Cs2TiCl3Br3 (R3m)

The starting structure is that of Cs2TiCl6 (Fm-3m), with half of the Cl replaced by Br in one ordered arrangement.

How was it computed?
The geometry is from PBEsol (420 eV cutoff) under symmetry constraints. Single-point runs followed with the hybrid HSE06. Values from the machine-learned potential PET-OMat-S and r2SCAN+rVV10 follow a separate relaxation.

Computing times, on virtual CPUs of a shared Intel Xeon (Granite Rapids) server
Method | k-points | One run
PBEsol | 4×4×4 | 47 s on 1 CPU
r2SCAN+rVV10 | 4×4×4 | 58 s on 1 CPU
HSE06 | 2×2×2 | 75 s on 1 CPU
PET-OMat-S | n/a | under 1 s on 1 CPU
One run is the wall time to compute the 9-atom cell from scratch, at fixed geometry with those k-points, plus any analysis of its bands, orbitals and charges, which differs between methods.

The formation energy's elemental references include the Br2 molecule.

Where are the atoms?
The crystal is trigonal (R3m). Its primitive cell in POSCAR format:
Cs2TiCl3Br3
1.0
3.6974 2.1347 6.0057
-3.6974 2.1347 6.0057
0 -4.2694 6.0057
Cl Ti Br Cs
3 1 3 2
Direct
0.2232 0.7735 0.7735
0.7735 0.7735 0.2232
0.7735 0.2232 0.7735
0.9961 0.9961 0.9961
0.2377 0.2377 0.7608
0.7608 0.2377 0.2377
0.2377 0.7608 0.2377
0.2491 0.2491 0.2491
0.7484 0.7484 0.7484

Ti has 3 Br at 2.52 and 3 Cl at 2.32 Å.

What is known of its stability?
At 0 K, PBEsol finds no imaginary vibration at the zone centre.

What does the calculation predict?
Property | PBEsol | HSE06 | PET-OMat-S | r2SCAN+rVV10
Band gap (eV) | 1.64 | 2.87 | n/a | 1.89
Formation energy (eV/atom) | −1.813 | n/a | −1.862 | −2.104
Volume per atom (Å³) | 31.60 | n/a | 35.59 | 31.35
Bulk modulus (GPa) | 11 | n/a | 8 | 15
Harmonic-mean electron mass (m_e) | 2.247 | n/a | n/a | 2.474
Harmonic-mean hole mass (m_e) | 1.05 | n/a | n/a | 1.06
Shear modulus (GPa) | 6 | n/a | 4 | 8

In PBEsol the gap is indirect; the valence edge is mainly Br p; the conduction edge is mainly Ti d.